RuNi3Co2 (Pm)

This crystal was modelled from RuIr3Co2 (Pm; itself made from Ir by substitution) by replacing Ir by Ni.

Structure relaxed by PBE in the program VASP. Relaxed separately: the machine-learned potential PET-OMat-S.

Computing times, on virtual CPUs of a shared server
Method | k-points | One run
PBE (VASP) | 8×13×5 | 2.2 min on 6 CPUs
PET-OMat-S | n/a | under 1 s on 1 CPU
One run is the wall time to compute the 6-atom cell from scratch, at fixed geometry with those k-points, plus any analysis of its bands, orbitals and charges, which differs between methods.

The density of states is a broadened average over interpolated bands, and can be 20% or more from the value at the Fermi level itself. The spins were started parallel, and another order may lie lower.

data_RuNi3Co2
_symmetry_space_group_name_H-M 'Pm'
_symmetry_Int_Tables_number 6
_cell_length_a 4.428
_cell_length_b 2.514
_cell_length_c 6.193
_cell_angle_alpha 90
_cell_angle_beta 90.32
_cell_angle_gamma 90
loop_
_atom_site_label
_atom_site_fract_x
_atom_site_fract_y
_atom_site_fract_z
Co1 0.9982 0 0.0085
Co2 0.8304 0.5 0.3308
Ru1 0.1644 0.5 0.667
Ni1 0.3361 0 0.327
Ni2 0.6658 0 0.6652
Ni3 0.505 0.5 0.0016

Property | Method and value
Formation energy (eV/atom) | PBE gives 0.085, PET-OMat-S gives 0.090
Spin moment per atom (μB) | PBE gives 0.93
Volume per atom (Å³) | PBE gives 11.49, PET-OMat-S gives 11.41
Bulk modulus (GPa) | PET-OMat-S gives 192
Density of states at E_F (states/eV per atom) | PBE gives 1.30

It has no band gap in PBE, and the states at the Fermi level are mainly Ni d and Co d.

At 0 K, PET-OMat-S finds no imaginary vibration in a supercell of 48 atoms. In PBE it is unstable against its elements.